Relaxed structures: MoCu3Co2

In MoCu3Co2, every Cu atom was replaced by Rh, Ir or Pt. Each began in the structure of MoCu3Co2, and the atoms and the lattice relaxed within its symmetry.

MoCu3Co2 (P-6m2), spin-polarized, relaxed in r2SCAN (VASP):
{"group": "P-6m2", "cell": {"a": 2.561, "c": 12.984}, "sites": [["Co", "2g", 0, 0, 0.3392], ["Cu", "1d", "1/3", "2/3", 0.5], ["Cu", "2h", "1/3", "2/3", 0.1783], ["Mo", "1a", 0, 0, 0]]}

MoRh3Co2 (P-6m2), spin-polarized, relaxed in PBEsol (VASP):
{"group": "P-6m2", "cell": {"a": 2.677, "c": 12.549}, "sites": [["Co", "2g", 0, 0, 0.3389], ["Mo", "1a", 0, 0, 0], ["Rh", "1d", "1/3", "2/3", 0.5], ["Rh", "2h", "1/3", "2/3", 0.1735]]}

MoIr3Co2 (P-6m2), spin-polarized, relaxed in PBEsol (VASP):
{"group": "P-6m2", "cell": {"a": 2.696, "c": 12.605}, "sites": [["Co", "2g", 0, 0, 0.3392], ["Ir", "1d", "1/3", "2/3", 0.5], ["Ir", "2h", "1/3", "2/3", 0.1741], ["Mo", "1a", 0, 0, 0]]}

MoPt3Co2 (P-6m2), spin-polarized, relaxed in PBEsol (VASP):
{"group": "P-6m2", "cell": {"a": 2.728, "c": 12.8}, "sites": [["Co", "2g", 0, 0, 0.3385], ["Mo", "1a", 0, 0, 0], ["Pt", "1d", "1/3", "2/3", 0.5], ["Pt", "2h", "1/3", "2/3", 0.1744]]}

MoIr3Co2 (P-6m2), held on the lattice of MoCu3Co2, spin-polarized, relaxed in r2SCAN (VASP):
{"group": "P-6m2", "cell": {"a": 2.562, "c": 12.982}, "sites": [["Co", "2g", 0, 0, 0.3385], ["Ir", "1d", "1/3", "2/3", 0.5], ["Ir", "2h", "1/3", "2/3", 0.1739], ["Mo", "1a", 0, 0, 0]]}

MoIr3Co2 (P-6m2), held on the lattice of MoCu3Co2, spin-polarized, relaxed in PBEsol (VASP):
{"group": "P-6m2", "cell": {"a": 2.549, "c": 12.753}, "sites": [["Co", "2g", 0, 0, 0.339], ["Ir", "1d", "1/3", "2/3", 0.5], ["Ir", "2h", "1/3", "2/3", 0.1756], ["Mo", "1a", 0, 0, 0]]}
